Relaxed structures: YPd

The crystal structure of YPd was changed from Cmcm to CsCl type or CuPt type. The composition was held, and the atoms and the lattice relaxed within each structure's symmetry.

YPd (Cmcm), relaxed in r2SCAN (VASP):
{"group": "Cmcm", "cell": {"a": 3.748, "b": 10.5, "c": 4.55}, "sites": [["Pd", "4c", 0, 0.4149, 0.75], ["Y", "4c", 0, 0.1373, 0.75]]}

YPd (Cmcm), relaxed in mBEEF (VASP):
{"group": "Cmcm", "cell": {"a": 3.771, "b": 10.499, "c": 4.551}, "sites": [["Pd", "4c", 0, 0.4163, 0.75], ["Y", "4c", 0, 0.137, 0.75]]}

YPd (Pm-3m), relaxed in r2SCAN (VASP):
{"group": "Pm-3m", "cell": {"a": 3.5}, "sites": [["Pd", "1b", 0.5, 0.5, 0.5], ["Y", "1a", 0, 0, 0]]}

YPd (Pm-3m), relaxed in PBEsol (VASP):
{"group": "Pm-3m", "cell": {"a": 3.461}, "sites": [["Pd", "1b", 0.5, 0.5, 0.5], ["Y", "1a", 0, 0, 0]]}

YPd (Pm-3m), relaxed in mBEEF (VASP):
{"group": "Pm-3m", "cell": {"a": 3.505}, "sites": [["Pd", "1b", 0.5, 0.5, 0.5], ["Y", "1a", 0, 0, 0]]}
